Relaxed structures: FeCo2Ni

Films of FeCo2Ni with (110) faces were cut to different thicknesses. Each has the bulk's composition, and bare surfaces. The in-plane lattice was held at the bulk's, and all atoms relaxed.

FeCo2Ni (P4mm), spin-polarized, relaxed in PBEsol:
{"group": "P4mm", "cell": {"a": 2.459, "c": 7.006}, "sites": [["Co", "1a", 0, 0, 0.496], ["Co", "1b", 0.5, 0.5, 0.2559], ["Fe", "1a", 0, 0, 0.9996], ["Ni", "1b", 0.5, 0.5, 0.7456]]}

The (110) surface of FeCo2Ni (P4mm), 3.5 Å film, spin-polarized, relaxed in PBEsol:
8
Lattice="7.0057 0 0 0 3.4773 0 0 0 14.7386" pbc="T T F"
Fe 6.999 1.739 6.475
Ni 1.739 0 6.575
Co 5.274 0 6.574
Co 3.523 1.739 6.603
Co 3.523 0 8.136
Ni 1.739 1.739 8.163
Co 5.274 1.739 8.165
Fe 6.999 0 8.263

The (110) surface of FeCo2Ni (P4mm), 5.2 Å film, spin-polarized, relaxed in PBEsol:
12
Lattice="7.0057 0 0 0 3.4773 0 0 0 16.4772" pbc="T T F"
Co 5.226 0 6.547
Fe 6.992 1.739 6.498
Ni 1.78 0 6.565
Co 3.539 1.739 6.55
Fe 0.003 0 8.239
Co 3.528 0 8.239
Ni 1.769 1.739 8.239
Co 5.224 1.739 8.239
Ni 1.78 0 9.912
Co 5.226 0 9.93
Co 3.539 1.739 9.927
Fe 6.992 1.739 9.979

The (110) surface of FeCo2Ni (P4mm), 7.0 Å film, spin-polarized, relaxed in PBEsol:
16
Lattice="7.0057 0 0 0 3.4773 0 0 0 18.2158" pbc="T T F"
Co 5.224 0 6.532
Fe 6.983 1.739 6.487
Ni 1.785 0 6.567
Co 3.543 1.739 6.565
Fe 0.004 0 8.223
Co 3.533 0 8.208
Ni 1.768 1.739 8.229
Co 5.223 1.739 8.244
Ni 1.768 0 9.987
Co 5.223 0 9.972
Fe 0.004 1.739 9.993
Co 3.533 1.739 10.008
Ni 1.785 1.739 11.648
Co 3.543 0 11.651
Fe 6.983 0 11.729
Co 5.224 1.739 11.684
